YSc4InN6 (P3m1)

The starting structure is that of ScN (Fm-3m), with 1/6 of the Sc replaced by In and 1/6 of the Sc replaced by Y in one ordered arrangement.

We optimised the atoms and lattice with plane-wave r2SCAN in our DFT code, keeping the symmetry. We then ran the hybrid HSE06 (VASP) on the result.

Computing times, on virtual CPUs of a shared AMD EPYC server
Method | k-points | One run
r2SCAN (our DFT code) | 9×9×2 | 44 s on 1 CPU
r2SCAN+D3(BJ)-ATM (our DFT code) | 9×9×2 | 56 s on 2 CPUs
TASK (VASP) | 9×9×2 | not given
DD-r2SCANH (our DFT code) | 5×5×1 | 52 s on 1 CPU
HSE06 (VASP) | 5×5×1 | not given
One run is the wall time to compute the 12-atom cell from scratch, at fixed geometry with those k-points, plus any analysis of its bands, orbitals and charges, which differs between methods. One run of DD-r2SCANH (our DFT code) leaves out the run for its permittivity.

For the thermal conductivity, force constants were fitted to randomly displaced supercells, with k-meshes of their own, for the phonons' Boltzmann equation with three-phonon, four-phonon and isotope scattering. The crystal is perfect, ordered and at its 0 K volume, and conduction and scattering by electrons are left out. With r2SCAN or PBEsol, half of about 90 measured crystals came within a fifth and nine in ten within a factor of 2, not counting the softest and most anharmonic, for which no value is given. Heat that tunnels between modes is added, by Wigner's formula. A random alloy can conduct several times less than an ordered one, and tens of times less if its masses differ widely. A learned potential lacks long-range dipole forces, and is typically 10 to 25% from DFT.

Trigonal, P3m1 (No. 156), with a = 3.258 Å, c = 15.823 Å
N 1c (2/3, 1/3, 0.0864), 1a (0, 0, 0.2490), 1b (1/3, 2/3, 0.4115), 1c (2/3, 1/3, 0.5742), 1a (0, 0, 0.7548), 1b (1/3, 2/3, 0.9265)
Sc 1a (0, 0, 0.0041), 1b (1/3, 2/3, 0.1670), 1c (2/3, 1/3, 0.3295), 1a (0, 0, 0.4920)
Y 1b (1/3, 2/3, 0.6654)
In 1c (2/3, 1/3, 0.8396)

Band gap (eV): r2SCAN gives 0.78, HSE06 gives 1.38
Formation energy (eV/atom): r2SCAN gives −1.743
Volume per atom (Å³): r2SCAN gives 12.12
Mean lattice thermal conductivity at 300 K (W/(m K)): r2SCAN gives 10.99

In r2SCAN the gap is indirect; the valence edge is mainly N p; the conduction edge is mainly Sc d. Local-orbital LDA in the program CP2K disagrees on the band gap, giving 0.29 eV. AM05 in the program VASP disagrees on the band gap, giving 0.33 eV. TASK in the program GPAW has no result, as it didn't converge within the allowed steps.

At 0 K, r2SCAN finds no imaginary vibration at the zone centre.